Relaxed structures: Ca2PtPdSn4

One point defect at a time was put into Ca2PtPdSn4: Pd vacancy; Pt vacancy. The perfect cell has 32 atoms. Its lattice was held, and the atoms relaxed.

Ca2PtPdSn4 (Amm2), relaxed in r2SCAN:
{"group": "Amm2", "cell": {"a": 7.467, "b": 4.424, "c": 11.223}, "sites": [["Ca", "2a", 0, 0, 0.9981], ["Ca", "2b", 0.5, 0, 0.1377], ["Pd", "2a", 0, 0, 0.2705], ["Pt", "2b", 0.5, 0, 0.8652], ["Sn", "4c", 0.205, 0, 0.7086], ["Sn", "4c", 0.2945, 0, 0.4246]]}

Ca2PtPdSn4 (Amm2), relaxed in PBEsol:
{"group": "Amm2", "cell": {"a": 7.425, "b": 4.4, "c": 11.073}, "sites": [["Ca", "2a", 0, 0, 0.997], ["Ca", "2b", 0.5, 0, 0.1387], ["Pd", "2a", 0, 0, 0.2705], ["Pt", "2b", 0.5, 0, 0.8649], ["Sn", "4c", 0.2054, 0, 0.7076], ["Sn", "4c", 0.2936, 0, 0.4258]]}

A neutral Pd vacancy in Ca2PtPdSn4 (Amm2), 32-atom cell, relaxed in r2SCAN:
{"group": "Cmm2", "cell": {"a": 8.848, "b": 14.933, "c": 11.223}, "sites": [["Ca", "2a", 0, 0, 0.9897], ["Ca", "2b", 0, 0.5, 0.0004], ["Ca", "4c", 0.25, 0.25, 0.3627], ["Ca", "4d", 0.2496, 0.5, 0.5006], ["Ca", "4e", 0, 0.2518, 0.8635], ["Pd", "2b", 0, 0.5, 0.7264], ["Pd", "4d", 0.2493, 0, 0.2284], ["Pt", "4c", 0.25, 0.25, 0.6364], ["Pt", "4e", 0, 0.2491, 0.1353], ["Sn", "4e", 0, 0.1025, 0.2915], ["Sn", "4e", 0, 0.1445, 0.5827], ["Sn", "4e", 0, 0.3508, 0.5754], ["Sn", "4e", 0, 0.3974, 0.2901], ["Sn", "8f", 0.2442, 0.1001, 0.7916], ["Sn", "8f", 0.2496, 0.353, 0.0756]]}

A neutral Pd vacancy in Ca2PtPdSn4 (Amm2), 32-atom cell, relaxed in PBEsol:
{"group": "Cmm2", "cell": {"a": 8.799, "b": 14.849, "c": 11.073}, "sites": [["Ca", "2a", 0, 0, 0.9916], ["Ca", "2b", 0, 0.5, 0.0015], ["Ca", "4c", 0.25, 0.25, 0.3617], ["Ca", "4d", 0.2485, 0.5, 0.5012], ["Ca", "4e", 0, 0.2523, 0.8628], ["Pd", "2b", 0, 0.5, 0.7264], ["Pd", "4d", 0.2493, 0, 0.2281], ["Pt", "4c", 0.25, 0.25, 0.637], ["Pt", "4e", 0, 0.2492, 0.1358], ["Sn", "4e", 0, 0.1027, 0.2929], ["Sn", "4e", 0, 0.1434, 0.5813], ["Sn", "4e", 0, 0.351, 0.5746], ["Sn", "4e", 0, 0.3972, 0.2913], ["Sn", "8f", 0.2435, 0.1002, 0.7922], ["Sn", "8f", 0.2498, 0.3534, 0.0743]]}

A neutral Pt vacancy in Ca2PtPdSn4 (Amm2), 32-atom cell, relaxed in r2SCAN:
{"group": "Cmm2", "cell": {"a": 8.848, "b": 14.933, "c": 11.223}, "sites": [["Ca", "2a", 0, 0, 0.8724], ["Ca", "2b", 0, 0.5, 0.8648], ["Ca", "4c", 0.25, 0.25, 0.5012], ["Ca", "4d", 0.2489, 0.5, 0.365], ["Ca", "4e", 0, 0.2518, 0.0008], ["Pd", "4c", 0.25, 0.25, 0.2266], ["Pd", "4e", 0, 0.249, 0.7289], ["Pt", "2b", 0, 0.5, 0.1405], ["Pt", "4d", 0.2492, 0, 0.6359], ["Sn", "4e", 0, 0.1027, 0.5749], ["Sn", "4e", 0, 0.1449, 0.283], ["Sn", "4e", 0, 0.3501, 0.2924], ["Sn", "4e", 0, 0.3971, 0.577], ["Sn", "8f", 0.2443, 0.0996, 0.0749], ["Sn", "8f", 0.2495, 0.3529, 0.7911]]}

A neutral Pt vacancy in Ca2PtPdSn4 (Amm2), 32-atom cell, relaxed in PBEsol:
{"group": "Cmm2", "cell": {"a": 8.799, "b": 14.849, "c": 11.073}, "sites": [["Ca", "2a", 0, 0, 0.8708], ["Ca", "2b", 0, 0.5, 0.8637], ["Ca", "4c", 0.25, 0.25, 0.5022], ["Ca", "4d", 0.2477, 0.5, 0.3645], ["Ca", "4e", 0, 0.2524, 0.0016], ["Pd", "4c", 0.25, 0.25, 0.2264], ["Pd", "4e", 0, 0.2492, 0.7286], ["Pt", "2b", 0, 0.5, 0.1402], ["Pt", "4d", 0.2492, 0, 0.6365], ["Sn", "4e", 0, 0.1032, 0.5735], ["Sn", "4e", 0, 0.1437, 0.2843], ["Sn", "4e", 0, 0.35, 0.2927], ["Sn", "4e", 0, 0.3967, 0.5757], ["Sn", "8f", 0.2432, 0.1, 0.0743], ["Sn", "8f", 0.2497, 0.353, 0.7923]]}
